Trigonal La2Y2Al2O9 from first principles

La2Y2Al2O9 was derived from La2Y2Lu2O9 (P3m1; itself made from La2O3 by substitution) by replacing Lu by Al.

Method
Our DFT code relaxed the cell in r2SCAN, with our DFT code's soft PAW datasets, plane waves to 500 eV, Gaussian smearing of 0.02 eV. That geometry also served for the hybrid HSEsol (our DFT code). A copy was also relaxed with PBE (our DFT code).

Computing times, on virtual CPUs of a shared Intel Xeon (Granite Rapids) server
Method | k-points | One run
r2SCAN (our DFT code) | 8×8×2 | 1.9 min on 1 CPU
r2SCAN (VASP) | 8×8×2 | not given
PBE (our DFT code) | 8×8×2 | 70 s on 1 CPU
mBJ (VASP) | 8×8×2 | not given
HSEsol (our DFT code) | 4×4×1 | 1.8 min on 1 CPU
One run is the wall time to compute the 15-atom cell from scratch, at fixed geometry with those k-points, plus any analysis of its bands, orbitals and charges, which differs between methods.

A machine-learned potential finds that this structure, once disturbed, distorts and gains at least 349 meV per atom.

Structure
data_La2Y2Al2O9
_symmetry_space_group_name_H-M 'P3m1'
_symmetry_Int_Tables_number 156
_cell_length_a 3.604
_cell_length_b 3.604
_cell_length_c 17.401
_cell_angle_alpha 90
_cell_angle_beta 90
_cell_angle_gamma 120
loop_
_atom_site_label
_atom_site_fract_x
_atom_site_fract_y
_atom_site_fract_z
O1 0 0 0.1331
O2 0.3333 0.6667 0.2293
O3 0.6667 0.3333 0.997
O4 0 0 0.4383
O5 0.3333 0.6667 0.5388
O6 0.6667 0.3333 0.3217
O7 0 0 0.8064
O8 0.3333 0.6667 0.9006
O9 0.6667 0.3333 0.6876
Y1 0.3333 0.6667 0.3892
Y2 0.3333 0.6667 0.7594
La1 0.3333 0.6667 0.0744
La2 0 0 0.5766
Al1 0 0 0.2378
Al2 0 0 0.9097

Stability
At 0 K, PBE finds a vibration that is very soft or unstable.

Properties
Band gap (eV): r2SCAN gives 2.48, HSEsol gives 3.13, PBE gives 1.80
Formation energy (eV/atom): r2SCAN gives −3.191, PBE gives −2.926
Volume per atom (Å³): r2SCAN gives 13.05, PBE gives 13.31
Harmonic-mean electron mass (m_e): r2SCAN gives 0.727, PBE gives 0.675

In r2SCAN the gap is indirect; the valence edge is mainly O p. mBJ in the program VASP disagrees on the harmonic-mean electron mass, giving 1.047 m_e.